W2Ru7Co (P3m1)

W2Ru7Co was derived from Mo2Ru7Co (P3m1; itself made from Ru by substitution) by replacing Mo by W.

Structure relaxed by r2SCAN in our DFT code. Relaxed separately: the hybrid HSE06 (our DFT code) and PBEsol (our DFT code).

Computing times, on virtual CPUs of a shared AMD EPYC server
Method | k-points | One run
r2SCAN (our DFT code) | 13×13×2 | 3.5 min on 1 CPU
PBEsol (our DFT code) | 13×13×2 | 1.8 min on 1 CPU
OFR2 (VASP) | 13×13×2 | not given
r2SCAN (our DFT code, second run) | 13×13×2 | 4.6 min on 2 CPUs
HSEsol (our DFT code) | 12×12×2 | 74 s on 16 CPUs
HSE06 (our DFT code) | 12×12×2 | 94 s on 16 CPUs
PBEsol+DMFT (w2dynamics) | 16×16×2 | not given
One run is the wall time to compute the 10-atom cell from scratch, at fixed geometry with those k-points, plus any analysis of its bands, orbitals and charges, which differs between methods. DMFT's k-points and times are for primitive cells, which can have fewer atoms, and one run covers its bands and all the iterations of its loop.

r2SCAN tends to overstate a metal's moments. HSE06 tends to make a metal's bands too wide and its moments too large, so a GGA is often nearer to measurement. The density of states is a broadened average over interpolated bands, and can be 20% or more from the value at the Fermi level itself. Bulk W2Ru7Co was computed with parallel spins. At its relaxed geometry under PBEsol, the lower of two antiparallel starts ends within 15 meV per magnetic atom, so the true order is left open. That test may not hold for r2SCAN, which finds much larger moments.

The crystal is trigonal (P3m1). Its primitive cell in extended XYZ format, in Å:
10
Lattice="2.7205 0 0 -1.3603 2.3561 0 0 0 21.491" pbc="T T T"
Co 0 1.571 14.024
W 0 1.571 1.051
W 1.36 0.785 11.912
Ru 1.36 0.785 3.297
Ru 0 1.571 5.436
Ru 1.36 0.785 7.535
Ru 0 1.571 9.679
Ru 1.36 0.785 16.078
Ru 0 1.571 18.151
Ru 1.36 0.785 20.291

Formation energy (eV/atom): r2SCAN gives 0.109, HSE06 gives 0.103, PBEsol gives 0.077
Spin moment per atom (μB): r2SCAN gives 0.12, HSE06 gives 0.16, PBEsol gives 0.04
Volume per atom (Å³): r2SCAN gives 13.78, HSE06 gives 13.71, PBEsol gives 13.54
Density of states at E_F (states/eV per atom): r2SCAN gives 0.85, HSE06 gives 0.61, PBEsol gives 0.89

It has no band gap in r2SCAN, and the states at the Fermi level are mainly Ru d. It has none in HSEsol or HSE06 either. Dynamical mean-field theory (PBEsol+DMFT in w2dynamics; U = 7.3 eV and J = 0.88 eV on Co d; U = 4.7 eV and J = 0.62 eV on Ru d) describes the paramagnet at 600 K. Such results depend on U and J. The paramagnet is a Fermi liquid. It has a mass enhancement of 1.3 and no large unscreened d moment.

At 0 K, the machine-learned potential PET-OMat-S finds no imaginary vibration at the zone centre. In r2SCAN it is unstable against its elements.